Relaxed structures: Sc2GeSe

In Sc2GeSe, every Ge atom was replaced by Si or Sn. Each began in the structure of Sc2GeSe, and the atoms and the lattice relaxed within its symmetry.

Sc2GeSe (R-3m), relaxed in AM05 (VASP):
{"group": "R-3m", "cell": {"a": 3.818, "c": 19.111}, "sites": [["Ge", "3a", 0, 0, 0], ["Sc", "6c", 0, 0, 0.2532], ["Se", "3b", 0, 0, 0.5]]}

Sc2GeSe (R-3m), relaxed in r2SCAN-L (VASP):
{"group": "R-3m", "cell": {"a": 3.872, "c": 19.278}, "sites": [["Ge", "3a", 0, 0, 0], ["Sc", "6c", 0, 0, 0.2547], ["Se", "3b", 0, 0, 0.5]]}

Sc2GeSe (R-3m), relaxed in HSE12 (our DFT code):
{"group": "R-3m", "cell": {"a": 3.877, "c": 19.244}, "sites": [["Ge", "3a", 0, 0, 0], ["Sc", "6c", 0, 0, 0.2553], ["Se", "3b", 0, 0, 0.5]]}

Sc2SiSe (R-3m), relaxed in PBEsol (our DFT code):
{"group": "R-3m", "cell": {"a": 3.783, "c": 19.139}, "sites": [["Sc", "6c", 0, 0, 0.2534], ["Se", "3b", 0, 0, 0.5], ["Si", "3a", 0, 0, 0]]}

Sc2SiSe (R-3m), relaxed in AM05 (VASP):
{"group": "R-3m", "cell": {"a": 3.783, "c": 19.173}, "sites": [["Sc", "6c", 0, 0, 0.2534], ["Se", "3b", 0, 0, 0.5], ["Si", "3a", 0, 0, 0]]}

Sc2SiSe (R-3m), relaxed in HSE12 (our DFT code):
{"group": "R-3m", "cell": {"a": 3.848, "c": 19.245}, "sites": [["Sc", "6c", 0, 0, 0.2554], ["Se", "3b", 0, 0, 0.5], ["Si", "3a", 0, 0, 0]]}

Sc2SiSe (R-3m), relaxed in LDA (CP2K):
{"group": "R-3m", "cell": {"a": 3.745, "c": 18.959}, "sites": [["Sc", "6c", 0, 0, 0.2531], ["Se", "3b", 0, 0, 0.5], ["Si", "3a", 0, 0, 0]]}

Sc2SnSe (R-3m), relaxed in AM05 (VASP):
{"group": "R-3m", "cell": {"a": 3.692, "c": 22.009}, "sites": [["Sc", "6c", 0, 0, 0.2388], ["Se", "3b", 0, 0, 0.5], ["Sn", "3a", 0, 0, 0]]}

Sc2SnSe (R-3m), relaxed in r2SCAN-L (VASP) (doubtful: it relaxed to a cell whose proportions differ from the given one's by over 8%):
{"group": "R-3m", "cell": {"a": 3.956, "c": 20.321}, "sites": [["Sc", "6c", 0, 0, 0.2464], ["Se", "3b", 0, 0, 0.5], ["Sn", "3a", 0, 0, 0]]}

Sc2SnSe (R-3m), relaxed in r2SCAN (VASP) (doubtful: it relaxed to a cell whose proportions differ from the given one's by over 8%):
{"group": "R-3m", "cell": {"a": 3.968, "c": 20.311}, "sites": [["Sc", "6c", 0, 0, 0.2467], ["Se", "3b", 0, 0, 0.5], ["Sn", "3a", 0, 0, 0]]}

Sc2SnSe (R-3m), relaxed in LDA (CP2K):
{"group": "R-3m", "cell": {"a": 3.707, "c": 21.208}, "sites": [["Sc", "6c", 0, 0, 0.2401], ["Se", "3b", 0, 0, 0.5], ["Sn", "3a", 0, 0, 0]]}

Sc2SnSe (R-3m), held on the lattice of Sc2GeSe, relaxed in PBEsol (our DFT code):
{"group": "R-3m", "cell": {"a": 3.816, "c": 19.078}, "sites": [["Sc", "6c", 0, 0, 0.2437], ["Se", "3b", 0, 0, 0.5], ["Sn", "3a", 0, 0, 0]]}

Sc2SnSe (R-3m), held on the lattice of Sc2GeSe, relaxed in AM05 (VASP):
{"group": "R-3m", "cell": {"a": 3.818, "c": 19.111}, "sites": [["Sc", "6c", 0, 0, 0.2437], ["Se", "3b", 0, 0, 0.5], ["Sn", "3a", 0, 0, 0]]}

Sc2SnSe (R-3m), held on the lattice of Sc2GeSe, relaxed in r2SCAN-L (VASP):
{"group": "R-3m", "cell": {"a": 3.872, "c": 19.278}, "sites": [["Sc", "6c", 0, 0, 0.2454], ["Se", "3b", 0, 0, 0.5], ["Sn", "3a", 0, 0, 0]]}

Sc2SnSe (R-3m), held on the lattice of Sc2GeSe, relaxed in r2SCAN (VASP):
{"group": "R-3m", "cell": {"a": 3.878, "c": 19.315}, "sites": [["Sc", "6c", 0, 0, 0.2455], ["Se", "3b", 0, 0, 0.5], ["Sn", "3a", 0, 0, 0]]}

Sc2SnSe (R-3m), held on the lattice of Sc2GeSe, relaxed in HSE12 (our DFT code):
{"group": "R-3m", "cell": {"a": 3.876, "c": 19.245}, "sites": [["Sc", "6c", 0, 0, 0.2463], ["Se", "3b", 0, 0, 0.5], ["Sn", "3a", 0, 0, 0]]}

Sc2SnSe (R-3m), held on the lattice of Sc2GeSe, relaxed in HSE06 (our DFT code):
{"group": "R-3m", "cell": {"a": 3.874, "c": 19.259}, "sites": [["Sc", "6c", 0, 0, 0.2458], ["Se", "3b", 0, 0, 0.5], ["Sn", "3a", 0, 0, 0]]}

Sc2SnSe (R-3m), held on the lattice of Sc2GeSe, relaxed in LDA (CP2K):
{"group": "R-3m", "cell": {"a": 3.774, "c": 18.899}, "sites": [["Sc", "6c", 0, 0, 0.2438], ["Se", "3b", 0, 0, 0.5], ["Sn", "3a", 0, 0, 0]]}
